Relaxed structures: Pd

One point defect at a time was put into strained Pd: Pd vacancy (site 1 of 2); O interstitial. The perfect cell has 36 atoms. Its lattice was held, and the atoms relaxed.

Pd (P63/mmc), under +1% of biaxial strain in the (0001) plane, relaxed in PBE (Quantum ESPRESSO):
{"group": "P6_3/mmc", "cell": {"a": 2.807, "c": 9.104}, "sites": [["Pd", "2a", 0, 0, 0], ["Pd", "2d", "1/3", "2/3", 0.75]]}

A neutral Pd vacancy (site 1 of 2) in Pd (P63/mmc), under +1% of biaxial strain in the (0001) plane, 36-atom cell, relaxed in PBE (Quantum ESPRESSO):
{"group": "P-3m1", "cell": {"a": 8.42, "c": 9.104}, "sites": [["Pd", "1b", 0, 0, 0.5], ["Pd", "2d", "1/3", "2/3", 0.4989], ["Pd", "2d", "1/3", "2/3", 0.9988], ["Pd", "6g", 0, 0.3281, 0], ["Pd", "6h", 0, 0.3326, 0.5], ["Pd", "6i", 0.1098, 0.2197, 0.2462], ["Pd", "6i", 0.1106, 0.5553, 0.2483], ["Pd", "6i", 0.2219, 0.4439, 0.7501]]}
